Computed properties of ScAgCu4 (F-43m)

This crystal was built from UAgCu4 (F-43m) by replacing U by Sc.

Method
Our DFT code relaxed the cell in PBEsol, with our DFT code's soft PAW datasets, plane waves to 420 eV, Gaussian smearing of 0.1 eV. That geometry also served for the hybrid HISS (our DFT code). A copy was also relaxed with the hybrid HSE06 (our DFT code) and the machine-learned potential PET-OMat-S.

Computing times, on virtual CPUs of a shared AMD EPYC server
Method | k-points | One run
PBEsol (our DFT code) | 8×8×8 | 28 s on 1 CPU
r2SCAN (our DFT code) | 8×8×8 | 19 s on 1 CPU
HLE17 (VASP) | 8×8×8 | not given
HISS (our DFT code) | 7×7×7 | 2.9 min on 4 CPUs
HSE06 (our DFT code) | 7×7×7 | 89 s on 6 CPUs
PET-OMat-S | n/a | under 1 s on 1 CPU
One run is the wall time to compute the 6-atom cell from scratch, at fixed geometry with those k-points, plus any analysis of its bands, orbitals and charges, which differs between methods.

HSE06 tends to make a metal's bands too wide and its moments too large, so a GGA is often nearer to measurement. HISS tends to make a metal's bands too wide and its moments too large, so a GGA is often nearer to measurement. HISS is a doubly range-separated hybrid on PBE, with exact exchange only at middle range. The density of states is a broadened average over interpolated bands, and can be 20% or more from the value at the Fermi level itself.

Structure
The crystal is cubic (F-43m). Its primitive cell in JSON:
{"lattice_angstrom": [[3.4426, 0.0, -3.4426], [0.0, 3.4426, -3.4426], [3.4426, 3.4426, 0.0]], "species": ["Cu", "Cu", "Cu", "Cu", "Ag", "Sc"], "fractional": [[0.6247, 0.6247, 0.126], [0.126, 0.6247, 0.6247], [0.6247, 0.6247, 0.6247], [0.6247, 0.126, 0.6247], [0.25, 0.25, 0.25], [0.0, 0.0, 0.0]]}

Properties
Property | PBEsol | HSE06 | PET-OMat-S | HISS
Formation energy (eV/atom) | −0.225 | −0.196 | −0.199 | n/a
Volume per atom (Å³) | 13.60 | 14.36 | 14.19 | n/a
Bulk modulus (GPa) | 137 | n/a | 108 | n/a
Density of states at E_F (states/eV per atom) | 0.62 | 0.46 | n/a | 0.43
Shear modulus (GPa) | 50 | n/a | 41 | n/a
Debye temperature from elasticity (K) | 342 | n/a | 314 | n/a
Highest phonon at Γ (cm⁻¹) | 329 | n/a | 308 | n/a

It has no band gap in PBEsol, and the states at the Fermi level are mainly Sc d and Cu d. It has none in HISS or HSE06 either.

Stability
At 0 K, PBEsol finds no imaginary vibration at the zone centre.